Relaxed structures: Co3Pt

A uniaxial stress strained Co3Pt along [001]. Positive strain is tensile. The atoms and the rest of the lattice relaxed, so that the only stress is the imposed one.

Co3Pt (I4/mmm), -1.5% uniaxial strain along [001], spin-polarized, relaxed in PBEsol (VASP):
{"group": "I4/mmm", "cell": {"a": 3.627, "c": 14.185}, "sites": [["Co", "4c", 0, 0.5, 0], ["Co", "4d", 0, 0.5, 0.25], ["Co", "4e", 0, 0, 0.1251], ["Pt", "4e", 0, 0, 0.3748]]}

Co3Pt (I4/mmm), -3% uniaxial strain along [001], spin-polarized, relaxed in PBEsol (VASP):
{"group": "I4/mmm", "cell": {"a": 3.649, "c": 13.969}, "sites": [["Co", "4c", 0, 0.5, 0], ["Co", "4d", 0, 0.5, 0.25], ["Co", "4e", 0, 0, 0.125], ["Pt", "4e", 0, 0, 0.3748]]}

Co3Pt (I4/mmm), -4.5% uniaxial strain along [001], spin-polarized, relaxed in PBEsol (VASP):
{"group": "I4/mmm", "cell": {"a": 3.671, "c": 13.753}, "sites": [["Co", "4c", 0, 0.5, 0], ["Co", "4d", 0, 0.5, 0.25], ["Co", "4e", 0, 0, 0.1249], ["Pt", "4e", 0, 0, 0.3748]]}

Co3Pt (I4/mmm), -4.5% uniaxial strain along [001], other dimensions held, spin-polarized, relaxed in PBEsol (VASP):
{"group": "I4/mmm", "cell": {"a": 3.606, "c": 13.753}, "sites": [["Co", "4c", 0, 0.5, 0], ["Co", "4d", 0, 0.5, 0.25], ["Co", "4e", 0, 0, 0.1249], ["Pt", "4e", 0, 0, 0.3748]]}
